Relaxed structures: ZnSnO3

Films of ZnSnO3 were cut with (001) or (100) faces. Each has the bulk's composition, and bare surfaces. Indices refer to the conventional cell of the ordered crystal (C2/m). The in-plane lattice was held at the bulk's, and all atoms relaxed.

The (100) surface of ZnSnO3 (C2/m), 10.4 Å film, relaxed in PBE (VASP):
20
Lattice="8.4304 0 0 0 3.2556 0 0 0 22.4739" pbc="T T F"
O 2.821 1.628 6.647
Zn 4.692 1.628 7.629
O 0.06 0 7.832
Sn 2.169 0 7.826
O 4.125 0 8.519
O 6.196 1.628 9.028
O 1.822 1.628 9.192
Sn 8.214 1.628 9.218
Zn 5.47 0 10.018
O 7.999 0 10.563
O 5.202 0 11.911
Zn 7.731 0 12.456
O 2.949 1.628 13.282
Sn 4.987 1.628 13.256
O 7.006 1.628 13.446
O 0.646 0 13.955
Sn 2.601 0 14.648
O 4.711 0 14.642
Zn 0.079 1.628 14.845
O 1.95 1.628 15.827
